Relaxed structures from a DFT study of interstitial P in BaTiO3 (P4mm)

They can include metastable forms and reference structures, such as a clean host or a free molecule. Learned potentials proposed many of the starting structures, and made any amorphous part.

A periodic cell (Ba26O78PTi26, charge +1), relaxed in r2SCAN:
131
Lattice="11.9159 3.972 0 0 11.9159 -4.1134 3.972 0 12.3402" pbc="T T T"
Ti 9.836 9.995 -2.253
Ti 5.926 9.941 -2.164
Ti 9.941 13.902 -2.155
Ti 1.99 9.859 -2.145
O 1.991 7.934 -1.996
O 5.954 7.932 -2.011
O 3.989 9.899 -1.999
O 7.932 9.955 -2.039
O 5.976 11.897 -1.999
O 9.903 11.947 -2.028
O 7.963 13.933 -1.99
O 11.92 13.897 -2.003
O 2.073 11.821 -1.864
Ba 11.542 8.231 -0.223
Ba 7.92 3.971 -0.058
Ba 7.883 7.963 -0.052
Ba 4.034 4.019 -0.035
O 9.912 5.978 0.049
Ba 3.954 7.921 -0.013
Ba 7.92 11.927 -0.011
Ba 11.894 11.924 -0.022
O 5.937 1.988 0.145
O 1.946 5.91 0.103
O 5.959 5.951 0.112
O 1.986 9.901 0.133
O 5.97 9.9 0.137
Ba 4.083 11.791 0.136
O 9.923 13.902 0.11
O 9.808 10.042 0.156
P 1.552 2.619 0.724
O 12.276 6.025 1.759
Ti 9.801 5.982 1.912
Ti 6.035 1.997 1.987
Ti 1.904 5.907 1.972
Ti 5.867 5.966 1.969
Ti 1.962 9.865 1.979
Ti 5.96 9.9 2.013
Ti 9.871 9.987 2.006
Ti 9.902 13.918 1.965
O 5.967 3.969 2.117
O 10.009 4.02 2.09
O 7.988 5.947 2.076
O 4.008 5.995 2.09
O 5.991 7.918 2.104
O 9.953 7.918 2.083
O 1.974 7.966 2.121
O 3.978 9.905 2.123
O 11.883 9.947 2.095
O 5.964 11.89 2.121
O 9.913 11.926 2.138
O 11.903 13.906 2.099
O 7.942 9.912 2.152
O 4.092 1.93 2.268
O 2.059 4.136 2.402
Ti 2.31 1.691 2.57
Ba 7.947 3.984 4.099
Ba 3.953 7.933 4.096
Ba 7.948 7.93 4.093
Ba 11.915 7.955 4.093
Ba 3.959 11.882 4.087
Ba 7.924 11.923 4.086
Ba 11.894 11.916 4.091
Ba 11.887 3.916 4.15
Ba 4.015 4.023 4.182
O 5.969 5.957 4.211
O 10.002 5.955 4.174
O 5.956 9.842 4.166
O 9.917 9.927 4.207
O 9.918 13.912 4.209
O 13.877 13.893 4.209
O 5.982 1.985 4.255
O 13.881 10.002 4.261
O 1.917 2.014 4.356
Ti 9.945 5.971 6.045
Ti 5.947 9.963 6.016
O 5.945 11.821 6.014
Ti 9.877 13.912 6.044
Ti 13.862 13.853 6.043
Ti 5.962 2.011 6.105
Ti 5.959 5.998 6.071
Ti 9.913 9.929 6.054
Ti 13.871 9.913 6.078
O 3.952 1.986 6.232
O 7.951 1.99 6.226
O 5.963 3.964 6.228
O 9.925 3.97 6.203
O 13.891 3.98 6.247
O 3.974 5.966 6.218
O 7.962 5.951 6.184
O 5.965 7.902 6.22
O 9.922 7.94 6.196
O 3.959 9.903 6.193
O 7.942 9.908 6.205
O 11.887 9.937 6.206
O 9.907 11.92 6.208
O 13.878 11.947 6.23
O 11.902 13.91 6.209
Ti 13.899 5.915 6.258
O 11.887 5.953 6.254
O 13.885 7.973 6.252
Ba 15.79 15.784 8.149
O 5.936 1.983 8.248
Ba 3.948 4.007 8.18
Ba 7.939 3.996 8.179
Ba 11.883 3.955 8.21
Ba 3.972 7.949 8.171
Ba 7.938 7.936 8.177
Ba 11.878 7.95 8.189
Ba 7.976 11.876 8.179
Ba 11.873 11.941 8.163
O 5.966 5.962 8.34
O 9.906 5.96 8.333
O 13.867 5.951 8.282
O 9.915 9.92 8.331
O 13.854 9.995 8.276
O 13.87 13.901 8.347
O 5.959 9.941 8.361
Ti 5.903 2.039 10.092
O 3.922 2.018 10.245
Ti 13.871 5.934 10.18
Ti 5.942 5.954 10.184
Ti 9.918 5.976 10.169
O 13.809 7.986 10.214
O 7.929 1.998 10.288
O 5.927 3.951 10.283
O 9.913 3.967 10.33
O 13.88 3.998 10.303
O 7.923 5.947 10.341
O 11.897 5.953 10.31
O 15.857 9.996 10.253
O 5.878 1.468 12.023

A periodic cell (Ba26O78PTi26, charge +3), relaxed in r2SCAN:
131
Lattice="11.9159 3.972 0 0 11.9159 -4.1134 3.972 0 12.3402" pbc="T T T"
O 5.975 13.868 -3.978
Ti 5.914 10.056 -2.183
Ti 1.989 9.925 -2.136
Ti 9.861 9.91 -2.135
Ti 10.005 13.823 -2.068
O 1.976 7.921 -2.043
O 3.961 9.921 -2.027
O 7.947 9.948 -2.011
O 11.9 9.898 -2.013
O 1.987 11.907 -1.996
O 5.943 11.915 -1.985
O 9.959 11.873 -1.958
O 7.957 13.844 -1.954
O 5.983 8.091 -1.942
O 11.937 13.866 -1.949
Ba 3.927 3.952 0.038
O 6.169 5.73 0.043
Ba 11.917 7.939 0.004
Ba 3.957 11.916 -0.017
Ba 7.945 11.903 -0.003
Ba 11.93 11.888 0.007
O 1.99 1.987 0.116
O 1.97 5.955 0.122
Ba 3.944 7.961 0.076
Ba 7.969 7.978 0.053
O 2.001 9.909 0.122
O 5.946 9.944 0.137
O 9.933 9.918 0.13
O 9.951 13.87 0.124
Ba 8.173 3.761 0.246
O 9.961 5.933 0.152
Ti 1.985 1.972 1.965
Ti 5.958 2.01 1.978
Ti 1.979 5.943 1.958
O 4.023 5.934 2.05
Ti 9.962 5.952 2.004
Ti 1.987 9.932 1.969
Ti 5.954 9.942 1.965
Ti 9.941 9.925 1.975
Ti 9.948 13.876 1.958
O 3.977 1.976 2.11
O 5.978 3.935 2.138
O 2 3.969 2.107
O 7.952 5.929 2.139
O 11.937 5.958 2.128
O 1.998 7.941 2.114
O 5.97 7.883 2.062
O 9.934 7.942 2.116
O 3.971 9.924 2.109
O 7.944 9.926 2.111
O 11.927 9.925 2.112
O 5.957 11.92 2.111
O 9.941 11.922 2.124
O 11.914 13.906 2.124
O 9.979 3.94 2.167
Ti 5.988 5.941 2.236
Ba 3.955 3.945 4.101
Ba 7.973 3.928 4.122
Ba 11.937 3.96 4.095
O 5.943 5.936 4.129
Ba 3.957 7.947 4.092
Ba 11.933 7.94 4.077
Ba 7.951 7.961 4.076
Ba 3.957 11.937 4.066
Ba 7.959 11.918 4.074
Ba 11.94 11.908 4.077
O 1.991 1.979 4.231
O 5.951 1.973 4.245
O 9.932 5.963 4.186
O 9.949 9.949 4.204
O 13.912 9.916 4.214
O 5.932 9.954 4.159
O 13.89 13.912 4.222
O 9.951 13.948 4.294
Ti 9.952 5.93 6.023
Ti 9.961 9.881 6.037
Ti 13.919 9.947 6.049
Ti 5.891 10.004 5.981
Ti 5.952 1.946 6.07
Ti 5.956 5.916 6.131
Ti 13.903 5.963 6.058
O 5.905 7.959 6.136
O 7.925 9.992 6.149
Ti 9.988 13.765 6.122
Ti 13.898 13.926 6.056
O 3.966 1.985 6.234
O 7.949 1.987 6.228
O 5.955 3.993 6.208
O 9.92 3.982 6.201
O 13.889 3.973 6.232
O 3.964 5.935 6.192
O 7.886 5.979 6.159
O 11.895 5.963 6.204
O 13.889 7.922 6.23
O 9.899 7.983 6.174
O 3.976 9.937 6.188
O 11.904 9.926 6.217
O 5.947 11.935 6.19
O 9.94 11.933 6.226
O 13.913 11.887 6.211
O 11.947 13.86 6.255
Ba 7.715 8.169 7.888
O 9.85 6.03 8.093
Ba 7.93 3.923 8.16
Ba 3.944 3.954 8.185
Ba 11.922 3.969 8.181
Ba 3.936 7.948 8.169
Ba 11.96 7.965 8.166
Ba 3.999 11.899 8.233
Ba 7.915 11.941 8.19
Ba 11.953 11.896 8.217
O 5.967 1.999 8.338
O 5.929 5.971 8.26
O 9.904 9.947 8.323
O 13.85 5.937 8.421
O 13.897 9.907 8.363
O 5.914 9.96 8.352
O 13.967 13.83 8.412
Ti 9.21 6.673 9.626
Ti 5.808 5.976 10.139
Ti 6.023 2.024 10.177
O 3.965 1.977 10.344
O 7.962 2.039 10.346
O 5.923 3.963 10.307
Ti 14.038 5.943 10.256
O 13.93 3.926 10.374
O 7.779 5.917 10.362
O 13.848 7.896 10.375
O 10.149 3.931 10.584
O 11.949 5.734 10.588
P 10.481 5.398 10.91

A periodic cell (Ba26O78PTi26, charge +5), relaxed in r2SCAN:
131
Lattice="11.9159 3.972 0 0 11.9159 -4.1134 3.972 0 12.3402" pbc="T T T"
Ti 5.928 12.396 -2.995
Ti 2.129 9.961 -2.117
Ti 9.988 9.967 -2.096
O 7.236 13.758 -2.1
O 1.996 7.95 -1.974
O 5.958 7.941 -2.047
O 3.971 9.903 -1.978
O 7.94 9.893 -1.953
O 11.903 9.957 -1.978
O 2.102 11.986 -2.019
O 9.874 11.962 -1.978
Ti 10.165 13.937 -2.048
O 11.957 13.949 -1.965
Ti 6.069 9.795 -1.808
O 5.965 11.7 -1.352
Ba 4.001 3.941 -0.022
Ba 7.931 3.922 -0.029
Ba 3.952 7.909 0.019
Ba 7.996 7.897 0.028
Ba 11.896 7.958 -0.027
Ba 11.944 11.919 0.016
O 1.986 2.009 0.096
O 2.013 5.907 0.11
O 9.915 5.903 0.134
O 5.974 9.734 0.143
O 9.939 9.93 0.111
O 1.998 9.958 0.112
Ba 3.911 11.942 0.114
Ba 8.043 11.943 0.117
O 9.901 13.921 0.09
O 5.969 5.928 0.165
Ti 1.981 5.95 1.943
O 4.68 1.868 2.034
Ti 1.779 1.988 1.987
Ti 9.825 5.96 1.967
Ti 5.921 6.099 2.007
Ti 2.011 9.944 1.959
Ti 9.942 9.939 1.962
Ti 5.97 10.006 2.024
O 5.957 11.898 2.042
Ti 9.985 13.957 2.016
O 2.078 3.892 2.124
O 3.996 5.924 2.135
O 7.946 5.935 2.145
O 11.908 5.922 2.1
O 2.001 7.917 2.076
O 9.936 7.902 2.094
O 3.979 9.929 2.095
O 7.949 9.918 2.106
O 11.956 9.877 2.089
O 9.959 11.886 2.11
O 11.915 13.905 2.081
O 9.86 3.938 2.183
O 5.96 7.911 2.159
O 5.986 3.966 2.281
P 5.974 2.501 2.647
Ba 11.941 11.926 4.032
O 5.975 2.249 4.143
Ba 3.946 7.948 4.08
Ba 7.959 7.961 4.102
Ba 11.912 7.957 4.095
O 5.951 9.924 4.149
O 9.952 9.887 4.149
Ba 7.948 11.94 4.053
Ba 3.952 11.957 4.083
O 9.929 13.917 4.118
O 2.013 2.005 4.199
Ba 11.927 4.001 4.154
Ba 3.87 4.083 4.23
O 13.89 9.933 4.227
O 13.923 13.917 4.16
Ba 8.078 4.106 4.275
O 5.971 5.963 4.262
O 9.965 6.018 4.284
Ti 9.93 10.005 5.946
Ti 5.897 9.921 5.987
O 9.929 11.89 6.023
Ti 9.937 13.879 6.007
Ti 13.903 13.968 5.979
Ti 5.967 6.029 6.09
Ti 13.895 5.987 6.089
Ti 9.963 6.064 6.128
Ti 13.904 9.937 6.054
O 5.904 11.892 6.13
O 11.95 13.893 6.133
O 3.994 2.015 6.206
O 7.901 2.006 6.21
O 9.958 3.978 6.23
O 13.897 3.987 6.227
O 3.981 5.971 6.228
O 11.948 5.992 6.235
O 5.964 7.965 6.211
O 13.907 7.963 6.227
O 3.986 9.923 6.176
O 7.97 9.929 6.19
O 11.916 9.953 6.236
O 13.959 11.925 6.178
O 5.966 3.992 6.277
O 7.965 5.997 6.252
O 9.96 7.995 6.308
Ti 5.97 2.117 6.353
Ba 7.594 11.897 7.926
Ba 12.289 11.928 8.015
O 9.921 13.647 7.973
O 5.932 2.015 8.243
Ba 3.943 4.048 8.237
Ba 7.979 4.03 8.229
Ba 11.926 3.996 8.188
Ba 4.024 7.975 8.202
Ba 7.968 7.989 8.208
Ba 11.942 7.99 8.227
O 13.898 5.995 8.339
O 5.978 6.009 8.367
O 9.954 5.972 8.356
O 5.95 9.926 8.373
O 13.923 9.94 8.385
O 13.895 13.946 8.441
O 9.933 10.678 8.653
O 7.897 1.985 10.238
Ti 5.919 2.095 10.211
Ti 9.953 5.906 10.19
Ti 6.005 6.037 10.202
Ti 13.883 6.003 10.178
O 3.983 1.993 10.315
O 5.948 3.956 10.307
O 9.936 3.957 10.314
O 13.909 3.957 10.306
O 7.952 5.946 10.354
O 11.917 5.943 10.353
O 13.904 7.935 10.357
Ba 15.84 3.964 12.272

A periodic cell (Ba26O78PTi26, atomic moments summing to 0.6 μB), relaxed in r2SCAN:
131
Lattice="11.9159 3.972 0 0 11.9159 -4.1134 3.972 0 12.3402" pbc="T T T"
Ti 9.914 9.945 -2.176
Ti 5.974 9.909 -2.114
Ti 1.988 10 -2.113
Ti 9.91 13.87 -2.109
O 1.995 7.891 -1.992
O 5.982 7.933 -1.999
O 4.003 9.899 -1.998
O 7.958 9.929 -1.997
O 11.916 9.924 -2.022
O 5.96 11.908 -2.001
O 9.921 11.904 -1.993
O 7.938 13.895 -1.986
O 11.903 13.873 -2
O 1.995 11.825 -1.817
P 1.985 1.692 -0.071
Ba 4.157 4.079 -0.079
Ba 11.754 8.043 -0.091
Ba 7.946 3.972 -0.027
Ba 3.966 7.921 -0.014
Ba 7.953 7.933 -0.023
Ba 3.997 11.888 0.012
Ba 7.941 11.911 -0.021
Ba 11.94 11.895 -0.017
O 5.94 1.983 0.13
O 9.963 5.948 0.109
O 6.011 5.989 0.124
O 1.997 9.876 0.13
O 5.977 9.903 0.102
O 9.911 9.958 0.119
O 9.94 13.889 0.097
O 2 5.894 0.168
O 1.995 3.087 0.635
Ti 5.951 2 1.992
Ti 1.984 5.915 2.022
Ti 5.968 5.986 1.983
Ti 9.948 5.955 1.967
Ti 1.988 9.88 1.965
Ti 5.965 9.922 1.959
Ti 9.925 9.936 1.968
Ti 9.939 13.891 1.95
O 5.98 3.977 2.106
O 9.939 3.966 2.112
O 4.027 5.981 2.117
O 7.98 5.961 2.115
O 9.94 7.949 2.095
O 2.001 7.961 2.136
O 5.991 7.952 2.114
O 3.996 9.923 2.104
O 7.958 9.933 2.112
O 11.91 9.947 2.114
O 5.974 11.904 2.067
O 9.933 11.922 2.108
O 7.967 13.902 2.07
O 11.922 13.897 2.096
O 3.954 1.992 2.173
O 11.94 5.964 2.168
Ti 1.999 2.067 2.307
O 2.004 4.144 2.617
Ba 11.907 3.948 4.127
Ba 7.953 3.983 4.088
Ba 3.994 7.957 4.1
Ba 7.953 7.95 4.092
Ba 3.971 11.883 4.062
Ba 7.96 11.902 4.062
Ba 11.914 11.919 4.084
O 5.965 1.988 4.193
Ba 4.042 4.021 4.169
O 5.989 5.986 4.23
O 9.938 5.965 4.231
Ba 11.875 7.976 4.159
O 5.974 9.918 4.209
O 9.931 9.937 4.222
O 9.956 13.899 4.187
O 13.901 13.891 4.217
O 1.984 1.96 4.254
O 13.913 10.07 4.297
Ti 9.92 13.901 6.03
Ti 5.985 1.992 6.063
Ti 13.916 5.941 6.148
Ti 5.976 5.999 6.083
Ti 9.938 5.962 6.071
Ti 9.938 9.925 6.064
Ti 5.96 9.982 6.062
Ti 13.903 9.955 6.094
O 5.968 11.903 6.107
Ti 13.878 13.87 6.052
O 3.967 1.991 6.198
O 5.983 3.991 6.204
O 9.939 3.975 6.211
O 13.91 3.975 6.229
O 3.992 5.988 6.238
O 7.963 5.977 6.225
O 11.922 5.966 6.22
O 5.978 7.956 6.231
O 9.934 7.957 6.225
O 13.907 7.961 6.219
O 3.972 9.928 6.215
O 7.965 9.935 6.223
O 11.913 9.949 6.231
O 9.944 11.921 6.213
O 11.922 13.903 6.207
O 13.902 11.952 6.272
O 5.968 1.967 8.107
Ba 3.965 4.018 8.16
Ba 7.976 4.005 8.153
Ba 11.918 3.96 8.187
Ba 3.997 7.963 8.212
Ba 7.939 7.96 8.208
Ba 11.921 7.956 8.193
Ba 8.118 11.775 8.222
Ba 11.911 11.932 8.205
Ba 15.72 15.735 8.207
O 5.975 5.972 8.33
O 9.945 5.976 8.318
O 13.886 5.954 8.274
O 13.898 9.958 8.331
O 9.969 9.898 8.363
O 5.966 9.985 8.36
O 13.86 13.878 8.372
Ti 5.961 2.055 9.947
Ti 13.916 5.945 10.14
O 3.955 1.999 10.171
O 7.971 2.004 10.192
O 5.965 3.933 10.223
Ti 5.971 5.996 10.172
Ti 9.965 5.978 10.153
O 9.97 3.978 10.298
O 13.894 3.979 10.312
O 7.967 5.952 10.319
O 11.93 5.959 10.307
O 13.88 7.942 10.288

A periodic cell (Ba26O78PTi26, charge +2, atomic moments summing to 0.9 μB), relaxed in r2SCAN:
131
Lattice="11.9159 3.972 0 0 11.9159 -4.1134 3.972 0 12.3402" pbc="T T T"
Ti 2.002 9.801 -2.154
Ti 5.939 9.958 -2.202
Ti 9.958 13.947 -2.193
O 7.922 9.96 -2.088
O 9.87 11.95 -2.092
O 2.002 7.923 -1.995
O 5.962 7.935 -2.027
O 3.982 9.896 -2.012
O 5.991 11.885 -2.017
O 7.965 13.938 -2.015
O 11.917 13.882 -2.017
O 2.058 11.761 -1.868
Ba 11.435 8.39 -0.49
Ba 7.931 4 -0.064
Ba 7.883 7.97 -0.055
Ba 11.868 11.95 -0.051
Ba 3.988 4.005 -0.044
Ba 3.977 7.934 -0.027
Ba 7.924 11.931 -0.021
O 5.942 1.997 0.133
O 1.939 5.935 0.125
O 5.946 5.961 0.124
O 9.941 6.013 0.088
O 1.991 9.887 0.142
Ba 4.13 11.754 0.144
O 9.919 13.888 0.121
O 5.997 9.888 0.162
O 9.763 10.082 0.194
O 2.013 1.967 0.4
P 1.052 3.01 1.169
Ti 9.791 6.012 1.945
Ti 6.07 2.006 1.967
Ti 5.869 5.962 1.971
Ti 1.908 6.087 1.97
Ti 5.967 9.9 2.025
Ti 1.963 9.96 1.983
Ti 9.861 9.976 2.035
Ti 9.903 13.903 1.978
O 5.949 3.951 2.121
O 9.989 4.007 2.086
O 3.955 5.91 2.108
O 7.965 5.952 2.079
O 1.961 7.92 2.106
O 5.957 7.903 2.138
O 9.961 7.921 2.095
O 3.984 9.891 2.14
O 11.926 9.886 2.1
O 5.97 11.897 2.138
O 11.914 13.894 2.113
O 13.904 15.867 2.123
O 2.062 3.699 2.184
O 12.187 5.969 2.15
O 7.941 9.896 2.196
O 9.923 11.924 2.167
O 4.11 1.85 2.255
Ti 2.371 1.571 2.523
Ba 11.873 3.917 4.144
Ba 7.96 3.979 4.101
Ba 3.959 7.941 4.107
Ba 7.936 7.934 4.119
Ba 3.979 11.892 4.114
Ba 7.921 11.931 4.113
Ba 11.883 11.927 4.107
O 5.983 1.982 4.246
Ba 4.021 3.992 4.174
O 5.958 5.951 4.215
O 9.962 5.957 4.179
Ba 11.886 7.963 4.177
O 5.951 9.931 4.241
O 9.912 9.933 4.212
O 13.892 9.903 4.164
O 9.895 13.923 4.237
O 13.888 13.909 4.194
O 2.082 1.867 4.283
Ti 9.931 5.959 6.047
Ti 13.886 9.903 6.036
Ti 13.881 13.879 6.04
Ti 5.971 1.992 6.082
Ti 5.971 5.962 6.073
Ti 5.945 9.929 6.088
Ti 9.905 9.952 6.066
Ti 9.888 13.938 6.071
O 7.94 1.99 6.24
O 5.952 3.974 6.218
O 9.922 3.972 6.209
O 11.925 5.944 6.201
O 3.954 5.972 6.194
O 7.946 5.96 6.19
O 9.912 7.939 6.185
O 5.947 7.956 6.21
O 13.892 7.953 6.195
O 7.928 9.949 6.218
O 11.888 9.947 6.173
O 3.96 9.967 6.209
O 9.89 11.929 6.21
O 13.882 11.963 6.167
O 11.89 13.932 6.203
O 3.966 1.973 6.252
Ti 13.92 5.911 6.267
O 5.929 11.974 6.254
Ba 3.969 7.967 8.14
Ba 11.867 11.973 8.117
Ba 3.958 4.005 8.155
Ba 7.941 3.991 8.179
Ba 11.876 3.954 8.207
Ba 7.954 7.944 8.164
Ba 11.861 7.945 8.151
O 13.822 10.012 8.181
Ba 7.938 11.912 8.18
O 5.939 2.011 8.332
O 13.89 5.925 8.255
O 5.988 5.958 8.303
O 9.92 5.957 8.32
O 5.956 9.923 8.344
O 9.906 9.94 8.301
O 13.898 13.943 8.309
Ti 13.777 10.049 9.976
Ti 5.91 2.018 10.131
Ti 5.96 5.939 10.144
O 13.745 7.969 10.078
O 15.847 10.083 10.115
Ti 13.864 5.939 10.158
Ti 9.919 5.983 10.16
O 3.94 2.046 10.334
O 9.903 3.982 10.333
O 13.886 4.023 10.297
O 11.903 5.949 10.312
O 7.925 5.96 10.317
O 7.893 2.025 10.368
O 5.898 3.999 10.354
Ba 15.859 3.974 12.296

A periodic cell (Ba26O78PTi26, charge +4, atomic moments summing to 0.7 μB), relaxed in r2SCAN:
131
Lattice="11.9159 3.972 0 0 11.9159 -4.1134 3.972 0 12.3402" pbc="T T T"
Ti 9.973 9.879 -2.173
Ti 6.03 9.952 -2.159
Ti 9.824 13.792 -2.157
Ti 2.097 9.826 -2.14
O 1.915 7.994 -1.998
O 5.936 7.987 -2.007
O 11.908 9.934 -2.007
O 3.922 10.022 -2
O 7.942 9.974 -2.016
O 5.976 11.95 -1.997
O 9.996 11.97 -2.005
O 7.978 13.969 -2.016
O 1.631 11.912 -1.859
O 11.906 14.245 -1.874
Ba 3.982 3.99 -0.072
Ba 7.934 3.98 -0.091
Ba 11.914 7.933 -0.073
Ba 7.92 7.952 -0.059
Ba 3.983 7.941 -0.02
Ba 3.974 11.914 0.026
Ba 7.927 11.909 -0.011
Ba 11.907 11.935 0.006
O 5.951 1.985 0.117
O 1.975 5.95 0.114
O 5.961 5.946 0.099
O 9.966 5.919 0.125
O 1.98 9.924 0.148
O 5.952 9.924 0.099
O 9.933 9.925 0.098
O 1.951 1.947 0.161
O 9.919 13.901 0.152
Ti 5.954 1.985 1.945
Ti 5.878 5.939 1.937
Ti 1.933 6.004 1.945
Ti 9.817 6.054 1.946
Ti 5.971 9.911 1.941
Ti 9.919 9.977 1.931
Ti 2.088 2.092 1.974
P 11.914 3.967 1.974
Ti 2.02 9.91 1.994
Ti 9.887 13.9 1.996
O 3.937 1.918 2.11
O 1.915 3.916 2.113
O 5.937 3.939 2.103
O 3.974 5.911 2.084
O 7.993 5.862 2.093
O 1.991 7.902 2.102
O 5.978 7.894 2.079
O 10 7.883 2.097
O 3.979 9.889 2.106
O 7.961 9.882 2.075
O 11.919 9.915 2.094
O 5.954 11.893 2.081
O 9.917 11.872 2.101
O 7.933 13.878 2.105
O 10.275 3.97 2.237
O 11.913 5.609 2.231
O 11.906 13.854 2.159
O 13.93 15.871 2.17
Ba 3.981 11.905 4.004
Ba 3.985 3.977 4.1
Ba 7.951 3.976 4.124
Ba 3.982 7.913 4.064
Ba 7.947 7.924 4.067
Ba 11.908 7.933 4.128
Ba 7.941 11.897 4.057
Ba 11.891 11.893 4.074
O 5.961 1.988 4.217
O 5.969 5.95 4.21
O 5.99 9.89 4.153
O 9.924 9.909 4.214
O 13.899 9.914 4.213
O 13.88 13.848 4.168
O 9.907 13.88 4.221
O 1.984 1.989 4.263
O 9.927 5.956 4.272
Ba 11.912 3.987 4.667
Ti 5.957 5.946 6.044
Ti 5.998 9.865 5.972
Ti 9.928 9.943 6.045
Ti 13.901 9.927 6.044
Ti 13.86 13.835 5.981
Ti 9.916 13.899 6.047
Ti 5.971 1.987 6.055
Ti 9.887 6.029 6.114
Ti 13.942 6.018 6.112
O 3.969 9.865 6.084
O 6.02 11.942 6.078
O 3.976 2 6.222
O 5.969 3.984 6.19
O 3.973 5.979 6.2
O 7.931 5.973 6.23
O 5.974 7.958 6.19
O 9.908 7.955 6.231
O 13.914 7.965 6.22
O 7.932 9.922 6.191
O 11.907 9.925 6.2
O 9.907 11.916 6.207
O 13.878 11.92 6.201
O 11.911 13.888 6.196
O 9.889 3.948 6.287
O 11.905 5.997 6.285
Ba 3.971 11.914 7.545
Ba 3.978 7.952 8.142
Ba 7.935 11.91 8.146
Ba 3.99 3.994 8.168
Ba 7.952 3.994 8.187
Ba 11.893 3.977 8.25
Ba 7.944 7.961 8.181
Ba 11.895 7.974 8.183
Ba 11.897 11.901 8.152
O 5.989 2.02 8.267
O 5.951 5.983 8.344
O 9.905 5.99 8.343
O 13.888 6.01 8.284
O 9.915 9.955 8.348
O 13.906 9.953 8.342
O 5.914 9.976 8.379
O 13.933 13.941 8.369
Ti 5.997 1.998 10.077
Ti 13.856 5.978 10.097
O 3.978 2.067 10.205
O 13.836 3.991 10.198
Ti 5.958 5.91 10.169
Ti 9.908 5.98 10.175
O 7.938 2.016 10.316
O 5.97 3.997 10.309
O 9.932 3.991 10.317
O 7.926 6.001 10.332
O 11.915 6.003 10.305
O 13.886 7.972 10.312

A periodic cell (Ba12O36PTi12, charge +3), relaxed in r2SCAN:
61
Lattice="-3.972 -7.944 -4.1134 3.972 -7.944 4.1134 -7.944 3.972 4.1134" pbc="T T T"
Ba -3.97 -7.949 -4.046
O -3.976 -9.876 -2.028
O -5.979 -7.896 -2.033
O -1.97 -7.941 -2.032
Ti -6.008 -6.012 -1.953
O -3.961 -5.955 -2.029
O -2.086 -11.807 -1.882
O -7.949 -5.952 -1.914
Ba -4.031 -8.017 -0.07
Ba -3.965 -4.004 -0.089
O -5.982 -5.98 0.042
O -1.925 -6.04 -0.039
Ba -7.947 -3.968 -0.009
O -1.976 -1.927 0.001
Ba -4.087 -11.802 0.139
O -1.984 -9.925 0.099
O -9.943 -5.983 0.138
O -5.933 -1.999 0.063
O -2.119 -13.801 0.171
O -6.046 -9.966 0.173
Ti -2.025 -6.161 1.743
O -1.866 -3.909 1.84
Ti -2.004 -2.039 1.839
Ti -1.891 -9.991 1.934
O -3.946 -6.157 1.872
Ti -9.932 -2.037 1.941
Ti -5.936 -2.013 1.872
Ti -5.874 -9.922 2.008
O -1.927 -7.968 2.042
Ti -6.034 -5.984 1.958
Ti -10.001 -5.883 1.974
O -1.991 -11.877 2.116
O -4.022 -9.918 2.101
O 0.02 -9.92 2.062
O -6.032 -7.989 2.123
O -7.923 -5.972 2.083
O -5.892 -4.044 2.091
O -7.901 -2.034 2.083
O -3.943 -2.042 2.074
O -9.89 0.006 2.073
O 1.963 -7.742 2.182
O -0.149 -5.882 2.202
O -5.936 -0.112 2.184
Ti 1.585 -5.599 2.513
Ba -3.524 -4.414 3.611
Ba -7.898 -4.036 4.033
Ba -7.915 -0.026 4.05
Ba -3.934 -7.99 4.076
Ba -7.909 -7.922 4.144
Ba -3.986 -0.039 4.101
O -5.975 -9.936 4.199
Ba -0.029 -7.985 4.156
O -5.891 -5.944 4.197
O -1.881 -6.131 4.359
O -5.945 -2.033 4.549
P -4.951 -3.018 5.327
Ti -5.879 -6.082 6.057
O -3.992 -5.959 6.225
Ti -1.971 -5.962 6.164
O -2.039 -4 6.253
O -4.23 -1.99 6.324
